Zr2AuAg (Pmma)

The starting structure is a calculated one from the Open Quantum Materials Database.

Method
We optimised the atoms and lattice with plane-wave r2SCAN in VASP, keeping the symmetry. For comparison we relaxed it with PBEsol (VASP) and the machine-learned potential PET-OMAD-S.

Computing times, on virtual CPUs of a shared AMD EPYC server
Method | k-points | One run
r2SCAN (VASP) | 8×8×6 | not given
r2SCAN (GPAW) | 8×8×6 | 6.9 min on 8 CPUs
PBEsol (VASP) | 8×8×6 | not given
MS-PBEl (VASP) | 8×8×6 | not given
PET-OMAD-S | n/a | under 1 s on 1 CPU
One run is the wall time to compute the 8-atom cell from scratch, at fixed geometry with those k-points, plus any analysis of its bands, orbitals and charges, which differs between methods.

The density of states is a broadened average over interpolated bands, and can be 20% or more from the value at the Fermi level itself.

Structure
The crystal is orthorhombic (Pmma). Its primitive cell in fractional coordinates:
a, b, c = 4.963, 4.962, 6.475 Å; α, β, γ = 90°, 90°, 90°
Zr 0.25 0 0.1438
Zr 0.75 0 0.8562
Zr 0.25 0.5 0.8486
Zr 0.75 0.5 0.1514
Ag 0.25 0 0.6135
Ag 0.75 0 0.3865
Au 0.25 0.5 0.3736
Au 0.75 0.5 0.6264

Stability
At 0 K, PET-OMAD-S finds no imaginary vibration in a supercell of 64 atoms.

Properties
Formation energy (eV/atom): r2SCAN gives −0.382, PBEsol gives −0.376, PET-OMAD-S gives −0.365
Volume per atom (Å³): r2SCAN gives 19.93, PBEsol gives 19.32, PET-OMAD-S gives 19.31
Bulk modulus (GPa): PET-OMAD-S gives 122
Density of states at E_F (states/eV per atom): r2SCAN gives 0.53, PBEsol gives 0.55

It has no band gap in r2SCAN. The force field EAM has no result, as it relaxes the crystal to another structure.